Relaxed structures: Mo

In pure Mo, a fraction x of the Mo atoms was replaced by W. Every composition used one cell of 4 atoms, and the atoms and the lattice relaxed.

MoW (Pm-3m), relaxed in LAK (VASP):
{"group": "Pm-3m", "cell": {"a": 3.201}, "sites": [["Mo", "1b", 0.5, 0.5, 0.5], ["W", "1a", 0, 0, 0]]}
